Relaxed structures: NbB

In NbB, one B atom in 14 was replaced by O, S or Cl. All runs used one cell of 28 atoms, in which the atoms and the lattice relaxed.

NbB (Cmcm), relaxed in r2SCAN+rVV10:
{"group": "Cmcm", "cell": {"a": 3.293, "b": 8.732, "c": 3.162}, "sites": [["B", "4c", 0, 0.4415, 0.25], ["Nb", "4c", 0, 0.1453, 0.25]]}

O substituting for B in NbB (Cmcm), 1 in 14, relaxed in r2SCAN:
28
Lattice="6.527 0 3.1682 4.8935 -4.4571 -3.1646 4.8935 4.4571 -3.1646" pbc="T T T"
Nb 6.536 -1.277 -3.988
Nb 9.853 -1.242 -3.992
B 8.184 0.514 -3.95
B 11.427 0.681 -3.879
Nb 4.9 -3.108 -2.368
Nb 8.15 -3.108 -2.377
B 4.873 -0.541 -2.367
B 8.177 -0.541 -2.378
B 11.421 -0.453 -2.37
B 14.708 -0.471 -2.374
Nb 6.525 1.125 -2.373
Nb 9.791 1.328 -2.351
Nb 13.067 1.319 -2.358
O 6.525 3.085 -2.373
B 1.624 0.681 -0.866
B 9.789 -3.915 -0.788
Nb 6.515 -1.277 -0.757
Nb 9.789 -1.272 -0.788
Nb 3.198 -1.242 -0.753
B 4.866 0.514 -0.795
B 8.156 0.511 -0.797
B 11.421 0.511 -0.78
Nb 8.106 3.227 -0.829
Nb 11.472 3.227 -0.748
B 4.87 -0.471 0.797
B 8.156 -0.453 0.794
Nb 6.511 1.319 0.781
Nb 9.787 1.328 0.774

O substituting for B in NbB (Cmcm), 1 in 14, relaxed in PBEsol:
28
Lattice="6.487 0 3.151 4.8638 -4.4267 -3.148 4.8638 4.4267 -3.148" pbc="T T T"
Nb 6.495 -1.271 -3.966
Nb 9.795 -1.234 -3.974
B 8.134 0.513 -3.932
B 11.356 0.676 -3.863
Nb 4.869 -3.085 -2.356
Nb 8.102 -3.085 -2.364
B 4.842 -0.542 -2.353
B 8.129 -0.542 -2.368
B 11.35 -0.455 -2.358
B 14.613 -0.473 -2.364
Nb 6.486 1.121 -2.36
O 6.486 3.079 -2.36
Nb 9.728 1.321 -2.34
Nb 12.985 1.312 -2.346
B 1.615 0.676 -0.858
B 9.729 -3.885 -0.785
Nb 6.476 -1.271 -0.754
Nb 9.729 -1.266 -0.785
B 4.837 0.513 -0.788
B 8.108 0.51 -0.792
B 11.35 0.51 -0.777
Nb 8.053 3.203 -0.827
Nb 3.176 -1.234 -0.746
Nb 11.405 3.203 -0.743
B 4.845 -0.473 0.795
B 8.108 -0.455 0.788
Nb 6.472 1.312 0.776
Nb 9.73 1.321 0.77

O substituting for B in NbB (Cmcm), 1 in 14, relaxed in r2SCAN+rVV10:
28
Lattice="6.5168 0 3.1641 4.8858 -4.4482 -3.1605 4.8858 4.4482 -3.1605" pbc="T T T"
Nb 6.525 -1.275 -3.983
Nb 9.837 -1.242 -3.987
B 8.171 0.516 -3.945
B 11.409 0.679 -3.875
Nb 4.893 -3.101 -2.365
Nb 8.137 -3.101 -2.374
B 4.865 -0.542 -2.364
B 8.165 -0.542 -2.375
B 11.403 -0.454 -2.368
B 14.684 -0.473 -2.371
Nb 6.515 1.124 -2.369
Nb 13.046 1.318 -2.355
O 6.515 3.083 -2.369
Nb 9.775 1.327 -2.348
B 1.621 0.679 -0.863
B 9.773 -3.905 -0.787
Nb 6.505 -1.275 -0.756
Nb 9.773 -1.271 -0.787
Nb 3.193 -1.242 -0.752
B 4.859 0.516 -0.793
B 8.144 0.513 -0.796
B 11.403 0.513 -0.779
Nb 8.093 3.218 -0.828
Nb 11.454 3.218 -0.747
B 4.863 -0.473 0.796
B 8.143 -0.454 0.793
Nb 6.501 1.318 0.78
Nb 9.772 1.327 0.773

O substituting for B in NbB (Cmcm), 1 in 14, relaxed in HSE06:
28
Lattice="6.4947 0 3.158 4.8687 -4.4321 -3.1532 4.8687 4.4321 -3.1532" pbc="T T T"
Nb 6.502 -1.269 -3.974
Nb 9.804 -1.237 -3.978
B 8.143 0.518 -3.936
B 11.371 0.677 -3.869
Nb 4.876 -3.091 -2.359
Nb 8.109 -3.091 -2.368
B 4.85 -0.541 -2.359
B 8.135 -0.541 -2.368
B 11.364 -0.456 -2.362
B 14.635 -0.474 -2.364
Nb 6.492 1.122 -2.364
O 6.492 3.07 -2.364
Nb 9.744 1.32 -2.343
Nb 13 1.311 -2.35
B 1.614 0.677 -0.859
B 9.74 -3.889 -0.785
Nb 6.483 -1.269 -0.753
Nb 9.74 -1.264 -0.785
B 4.842 0.518 -0.791
B 8.115 0.515 -0.794
B 11.364 0.515 -0.776
Nb 8.064 3.207 -0.828
Nb 3.181 -1.237 -0.749
Nb 11.416 3.207 -0.741
B 4.845 -0.474 0.794
B 8.115 -0.456 0.793
Nb 6.48 1.311 0.78
Nb 9.736 1.32 0.773

S substituting for B in NbB (Cmcm), 1 in 14, relaxed in r2SCAN:
28
Lattice="6.6266 0 3.202 4.969 -4.3823 -3.2001 4.969 4.3823 -3.2001" pbc="T T T"
Nb 6.629 -1.273 -3.999
Nb 9.912 -1.286 -3.96
B 8.287 0.502 -3.991
B 11.596 0.634 -3.824
Nb 4.976 -3.121 -2.4
Nb 8.276 -3.121 -2.399
B 4.972 -0.519 -2.41
B 8.279 -0.519 -2.389
B 11.595 -0.505 -2.369
B 14.903 -0.51 -2.386
Nb 6.626 1.223 -2.4
Nb 9.929 1.279 -2.383
Nb 13.268 1.271 -2.383
S 6.626 3.762 -2.4
B 1.656 0.634 -0.976
B 9.939 -3.869 -0.799
Nb 3.34 -1.286 -0.839
Nb 6.622 -1.273 -0.8
Nb 9.939 -1.281 -0.799
B 4.965 0.502 -0.808
B 8.282 0.503 -0.809
B 11.596 0.503 -0.788
Nb 8.307 3.107 -0.763
Nb 11.571 3.107 -0.835
B 4.975 -0.51 0.789
B 8.283 -0.505 0.772
Nb 6.61 1.271 0.786
Nb 9.949 1.279 0.786

S substituting for B in NbB (Cmcm), 1 in 14, relaxed in PBEsol:
28
Lattice="6.5824 0 3.1852 4.9358 -4.3546 -3.1832 4.9358 4.3546 -3.1832" pbc="T T T"
Nb 6.585 -1.266 -3.978
B 8.231 0.502 -3.97
Nb 9.848 -1.278 -3.941
B 11.518 0.625 -3.816
Nb 4.944 -3.1 -2.388
Nb 8.219 -3.1 -2.386
B 4.938 -0.517 -2.397
B 8.224 -0.517 -2.376
B 11.517 -0.505 -2.357
B 14.804 -0.508 -2.374
Nb 6.581 1.22 -2.387
Nb 9.862 1.271 -2.371
Nb 13.178 1.264 -2.371
S 6.581 3.742 -2.387
B 1.645 0.625 -0.958
B 9.873 -3.842 -0.794
Nb 3.314 -1.278 -0.832
Nb 6.578 -1.266 -0.795
Nb 9.873 -1.274 -0.794
B 4.931 0.502 -0.804
B 8.226 0.503 -0.803
B 11.519 0.503 -0.785
Nb 8.249 3.087 -0.76
Nb 11.496 3.087 -0.828
B 4.941 -0.508 0.786
B 8.228 -0.505 0.769
Nb 6.567 1.264 0.783
Nb 9.883 1.271 0.782

S substituting for B in NbB (Cmcm), 1 in 14, relaxed in r2SCAN+rVV10:
28
Lattice="6.6155 0 3.1973 4.9607 -4.3749 -3.1953 4.9607 4.3749 -3.1953" pbc="T T T"
Nb 6.618 -1.272 -3.993
Nb 9.895 -1.285 -3.955
B 8.273 0.503 -3.985
B 11.576 0.632 -3.822
Nb 4.967 -3.114 -2.397
Nb 8.262 -3.114 -2.395
B 4.963 -0.519 -2.407
B 8.266 -0.519 -2.385
B 11.575 -0.506 -2.366
B 14.878 -0.51 -2.383
Nb 6.615 1.223 -2.396
Nb 9.912 1.278 -2.38
Nb 13.245 1.27 -2.38
S 6.615 3.756 -2.396
B 1.653 0.632 -0.97
B 9.922 -3.861 -0.797
Nb 3.334 -1.285 -0.837
Nb 6.611 -1.272 -0.799
Nb 9.922 -1.28 -0.797
B 4.956 0.503 -0.807
B 8.268 0.504 -0.807
B 11.577 0.504 -0.787
Nb 8.293 3.101 -0.762
Nb 11.552 3.101 -0.833
B 4.966 -0.51 0.788
B 8.269 -0.506 0.771
Nb 6.599 1.27 0.785
Nb 9.932 1.278 0.785

S substituting for B in NbB (Cmcm), 1 in 14, relaxed in HSE06:
28
Lattice="6.5933 0 3.1904 4.9443 -4.3566 -3.1891 4.9443 4.3566 -3.1891" pbc="T T T"
Nb 6.596 -1.265 -3.986
Nb 9.866 -1.278 -3.95
B 8.245 0.504 -3.978
B 11.538 0.631 -3.814
Nb 4.953 -3.106 -2.392
Nb 8.233 -3.106 -2.391
B 4.946 -0.519 -2.401
B 8.239 -0.519 -2.382
B 11.537 -0.508 -2.361
B 14.828 -0.512 -2.379
Nb 6.593 1.22 -2.392
Nb 9.881 1.272 -2.376
Nb 13.2 1.263 -2.377
S 6.593 3.743 -2.392
B 1.648 0.631 -0.969
B 9.889 -3.842 -0.796
Nb 3.319 -1.278 -0.833
Nb 6.589 -1.265 -0.797
Nb 9.889 -1.274 -0.796
B 4.94 0.504 -0.805
B 8.241 0.505 -0.807
B 11.538 0.505 -0.785
Nb 8.262 3.09 -0.763
Nb 11.517 3.09 -0.829
B 4.95 -0.512 0.786
B 8.242 -0.508 0.769
Nb 6.578 1.263 0.784
Nb 9.898 1.272 0.783

Cl substituting for B in NbB (Cmcm), 1 in 14, relaxed in r2SCAN:
28
Lattice="6.6204 0 3.2336 4.9616 -4.3784 -3.2259 4.9616 4.3784 -3.2259" pbc="T T T"
Nb 6.627 -1.271 -4.032
Nb 9.883 -1.286 -3.961
B 8.279 0.499 -4.014
B 11.586 0.695 -3.749
Nb 4.983 -3.14 -2.421
Nb 8.25 -3.14 -2.414
B 4.966 -0.529 -2.433
B 8.267 -0.529 -2.402
B 11.582 -0.497 -2.376
B 14.897 -0.513 -2.393
Nb 6.617 1.189 -2.417
Nb 9.908 1.291 -2.384
Nb 13.267 1.279 -2.381
Cl 6.617 3.655 -2.417
Nb 3.35 -1.286 -0.874
Nb 11.538 3.118 -0.86
B 9.927 -3.852 -0.801
Nb 6.606 -1.271 -0.803
Nb 9.927 -1.282 -0.801
B 4.954 0.499 -0.821
B 8.267 0.499 -0.822
B 11.587 0.499 -0.78
Nb 8.316 3.118 -0.742
B 4.957 -0.513 0.791
B 8.272 -0.497 0.775
Nb 6.587 1.279 0.78
Nb 9.945 1.291 0.783
B 8.268 0.695 2.147

Cl substituting for B in NbB (Cmcm), 1 in 14, relaxed in PBEsol:
28
Lattice="6.5704 0 3.2122 4.9245 -4.3513 -3.2055 4.9245 4.3513 -3.2055" pbc="T T T"
Nb 6.577 -1.265 -4.006
B 8.219 0.499 -3.989
Nb 9.821 -1.277 -3.946
B 11.497 0.681 -3.743
Nb 4.953 -3.123 -2.405
Nb 8.182 -3.123 -2.399
B 4.927 -0.527 -2.416
B 8.207 -0.527 -2.389
B 11.494 -0.497 -2.361
B 14.782 -0.51 -2.381
Nb 6.567 1.192 -2.402
Nb 9.835 1.281 -2.37
Nb 13.165 1.271 -2.369
Cl 6.567 3.657 -2.402
B 1.637 0.681 -1.061
Nb 3.314 -1.277 -0.859
B 9.852 -3.829 -0.796
Nb 6.557 -1.265 -0.798
Nb 9.852 -1.277 -0.796
B 4.916 0.499 -0.816
B 8.205 0.499 -0.815
B 11.499 0.499 -0.778
Nb 11.462 3.096 -0.848
Nb 8.242 3.096 -0.745
B 4.923 -0.51 0.789
B 8.21 -0.497 0.769
Nb 6.54 1.271 0.776
Nb 9.87 1.281 0.778

Cl substituting for B in NbB (Cmcm), 1 in 14, relaxed in r2SCAN+rVV10:
28
Lattice="6.6078 0 3.228 4.9524 -4.3708 -3.2209 4.9524 4.3708 -3.2209" pbc="T T T"
Nb 6.615 -1.27 -4.025
Nb 9.867 -1.285 -3.957
B 8.264 0.5 -4.008
B 11.564 0.692 -3.747
Nb 4.975 -3.134 -2.418
Nb 8.234 -3.134 -2.41
B 4.957 -0.529 -2.429
B 8.252 -0.529 -2.399
B 11.56 -0.498 -2.374
B 14.869 -0.513 -2.39
Nb 6.604 1.19 -2.414
Nb 9.89 1.289 -2.381
Nb 13.241 1.278 -2.378
Cl 6.604 3.653 -2.414
Nb 3.342 -1.285 -0.871
Nb 11.518 3.111 -0.857
B 9.908 -3.845 -0.8
Nb 6.594 -1.27 -0.802
Nb 9.908 -1.281 -0.8
B 4.945 0.5 -0.82
B 8.252 0.5 -0.82
B 11.565 0.5 -0.779
Nb 8.298 3.111 -0.742
B 4.948 -0.513 0.791
B 8.256 -0.498 0.774
Nb 6.575 1.278 0.778
Nb 9.926 1.289 0.781
B 8.253 0.692 2.147

Cl substituting for B in NbB (Cmcm), 1 in 14, relaxed in HSE06:
28
Lattice="6.583 0 3.2239 4.9339 -4.3493 -3.217 4.9339 4.3493 -3.217" pbc="T T T"
Nb 6.591 -1.26 -4.021
Nb 9.836 -1.275 -3.955
B 8.232 0.502 -4.003
B 11.52 0.684 -3.739
Nb 4.964 -3.128 -2.416
Nb 8.195 -3.128 -2.406
B 4.937 -0.528 -2.424
B 8.222 -0.528 -2.398
B 11.518 -0.501 -2.369
B 14.812 -0.516 -2.388
Nb 6.58 1.188 -2.411
Nb 9.856 1.283 -2.379
Nb 13.191 1.27 -2.377
Cl 6.58 3.649 -2.411
Nb 3.323 -1.275 -0.867
Nb 11.479 3.099 -0.854
B 9.871 -3.824 -0.799
Nb 6.569 -1.26 -0.801
Nb 9.871 -1.274 -0.799
B 4.927 0.502 -0.819
B 8.221 0.501 -0.822
B 11.522 0.501 -0.776
Nb 8.263 3.099 -0.744
B 4.93 -0.516 0.79
B 8.225 -0.501 0.771
Nb 6.551 1.27 0.779
Nb 9.887 1.283 0.781
B 8.223 0.684 2.141
